Ag5In3Sn4 (Pmm2)

This crystal was modelled from Ag5In3Sb4 (Pmm2; itself made from Ag3In by substitution) by replacing Sb by Sn.

The geometry is from PBEsol (VASP, 450 eV cutoff) under symmetry constraints. Values from the machine-learned potential PET-OMat-S follow a separate relaxation.

Computing times, on virtual CPUs of a shared server
Method | k-points | One run
PBEsol (VASP) | 7×7×2 | 4.4 min on 2 CPUs
r2SCAN (VASP) | 7×7×2 | 4.6 min on 8 CPUs
PET-OMat-S | n/a | under 1 s on 1 CPU
One run is the wall time to compute the 12-atom cell from scratch, at fixed geometry with those k-points, plus any analysis of its bands, orbitals and charges, which differs between methods.

The cell's proportions changed by 29% as it relaxed. A machine-learned potential finds that this structure, once disturbed, distorts and gains at least 10 meV per atom. The density of states is a broadened average over interpolated bands, and can be 20% or more from the value at the Fermi level itself.

Property | Method and value
Formation energy (eV/atom) | PBEsol gives 0.034, PET-OMat-S gives 0.032
Volume per atom (Å³) | PBEsol gives 21.52, PET-OMat-S gives 23.00
Density of states within 0.4 eV of E_F (states/eV per atom) | PBEsol gives 0.37

It has no band gap in PBEsol.

At 0 K, PET-OMat-S finds it unstable, with imaginary vibration in a supercell of 48 atoms (down to 37i cm⁻¹). In PBEsol it is unstable against its elements.

The crystal is orthorhombic (Pmm2). Its primitive cell in extended XYZ format, in Å:
12
Lattice="-4.3896 0 0 0 -4.4295 0 0 0 13.2833" pbc="T T T"
Ag -2.195 -2.215 13.156
Ag -2.195 0 1.856
Ag -2.195 0 6.714
Ag 0 -2.215 11.227
Ag -2.195 0 11.228
In 0 0 13.08
In 0 0 4.28
In 0 0 9.082
Sn 0 -2.215 1.946
Sn 0 -2.215 6.746
Sn -2.195 -2.215 4.446
Sn -2.195 -2.215 9.223